Relaxed structures: TiCoAl5

In TiCoAl5, every Co atom was replaced by Cu, Rh or Ir. Each began in the structure of TiCoAl5, and the atoms and the lattice relaxed within its symmetry.

TiCoAl5 (P4/mmm), relaxed in LDA (GPAW):
{"group": "P4/mmm", "cell": {"a": 3.985, "c": 6.438}, "sites": [["Al", "1c", 0.5, 0.5, 0], ["Al", "4i", 0, 0.5, 0.299], ["Co", "1b", 0, 0, 0.5], ["Ti", "1a", 0, 0, 0]]}

TiCoAl5 (P4/mmm), relaxed in SCAN (VASP):
{"group": "P4/mmm", "cell": {"a": 4.011, "c": 6.494}, "sites": [["Al", "1c", 0.5, 0.5, 0], ["Al", "4i", 0, 0.5, 0.2999], ["Co", "1b", 0, 0, 0.5], ["Ti", "1a", 0, 0, 0]]}

TiCoAl5 (P4/mmm), relaxed in OFR2 (VASP):
{"group": "P4/mmm", "cell": {"a": 4.016, "c": 6.482}, "sites": [["Al", "1c", 0.5, 0.5, 0], ["Al", "4i", 0, 0.5, 0.2993], ["Co", "1b", 0, 0, 0.5], ["Ti", "1a", 0, 0, 0]]}

TiCoAl5 (P4/mmm), relaxed in HSE06 (our DFT code):
{"group": "P4/mmm", "cell": {"a": 4.016, "c": 6.495}, "sites": [["Al", "1c", 0.5, 0.5, 0], ["Al", "4i", 0, 0.5, 0.3006], ["Co", "1b", 0, 0, 0.5], ["Ti", "1a", 0, 0, 0]]}

TiCuAl5 (P4/mmm), relaxed in PBEsol (our DFT code):
{"group": "P4/mmm", "cell": {"a": 4.04, "c": 6.68}, "sites": [["Al", "1c", 0.5, 0.5, 0], ["Al", "4i", 0, 0.5, 0.2898], ["Cu", "1b", 0, 0, 0.5], ["Ti", "1a", 0, 0, 0]]}

TiCuAl5 (P4/mmm), relaxed in LDA (GPAW):
{"group": "P4/mmm", "cell": {"a": 4.029, "c": 6.529}, "sites": [["Al", "1c", 0.5, 0.5, 0], ["Al", "4i", 0, 0.5, 0.2894], ["Cu", "1b", 0, 0, 0.5], ["Ti", "1a", 0, 0, 0]]}

TiCuAl5 (P4/mmm), relaxed in SCAN (VASP):
{"group": "P4/mmm", "cell": {"a": 4.082, "c": 6.502}, "sites": [["Al", "1c", 0.5, 0.5, 0], ["Al", "4i", 0, 0.5, 0.29], ["Cu", "1b", 0, 0, 0.5], ["Ti", "1a", 0, 0, 0]]}

TiCuAl5 (P4/mmm), relaxed in OFR2 (VASP):
{"group": "P4/mmm", "cell": {"a": 4.079, "c": 6.532}, "sites": [["Al", "1c", 0.5, 0.5, 0], ["Al", "4i", 0, 0.5, 0.2891], ["Cu", "1b", 0, 0, 0.5], ["Ti", "1a", 0, 0, 0]]}

TiCuAl5 (P4/mmm), relaxed in HSE06 (our DFT code):
{"group": "P4/mmm", "cell": {"a": 4.126, "c": 6.495}, "sites": [["Al", "1c", 0.5, 0.5, 0], ["Al", "4i", 0, 0.5, 0.289], ["Cu", "1b", 0, 0, 0.5], ["Ti", "1a", 0, 0, 0]]}

TiRhAl5 (P4/mmm), relaxed in LDA (GPAW):
{"group": "P4/mmm", "cell": {"a": 4.078, "c": 6.529}, "sites": [["Al", "1c", 0.5, 0.5, 0], ["Al", "4i", 0, 0.5, 0.2881], ["Rh", "1b", 0, 0, 0.5], ["Ti", "1a", 0, 0, 0]]}

TiRhAl5 (P4/mmm), relaxed in SCAN (VASP):
{"group": "P4/mmm", "cell": {"a": 4.098, "c": 6.587}, "sites": [["Al", "1c", 0.5, 0.5, 0], ["Al", "4i", 0, 0.5, 0.2897], ["Rh", "1b", 0, 0, 0.5], ["Ti", "1a", 0, 0, 0]]}

TiRhAl5 (P4/mmm), relaxed in OFR2 (VASP):
{"group": "P4/mmm", "cell": {"a": 4.107, "c": 6.573}, "sites": [["Al", "1c", 0.5, 0.5, 0], ["Al", "4i", 0, 0.5, 0.2888], ["Rh", "1b", 0, 0, 0.5], ["Ti", "1a", 0, 0, 0]]}

TiIrAl5 (P4/mmm), relaxed in LDA (GPAW):
{"group": "P4/mmm", "cell": {"a": 4.103, "c": 6.522}, "sites": [["Al", "1c", 0.5, 0.5, 0], ["Al", "4i", 0, 0.5, 0.288], ["Ir", "1b", 0, 0, 0.5], ["Ti", "1a", 0, 0, 0]]}

TiIrAl5 (P4/mmm), relaxed in SCAN (VASP):
{"group": "P4/mmm", "cell": {"a": 4.122, "c": 6.58}, "sites": [["Al", "1c", 0.5, 0.5, 0], ["Al", "4i", 0, 0.5, 0.2898], ["Ir", "1b", 0, 0, 0.5], ["Ti", "1a", 0, 0, 0]]}

TiIrAl5 (P4/mmm), relaxed in OFR2 (VASP):
{"group": "P4/mmm", "cell": {"a": 4.129, "c": 6.572}, "sites": [["Al", "1c", 0.5, 0.5, 0], ["Al", "4i", 0, 0.5, 0.2887], ["Ir", "1b", 0, 0, 0.5], ["Ti", "1a", 0, 0, 0]]}
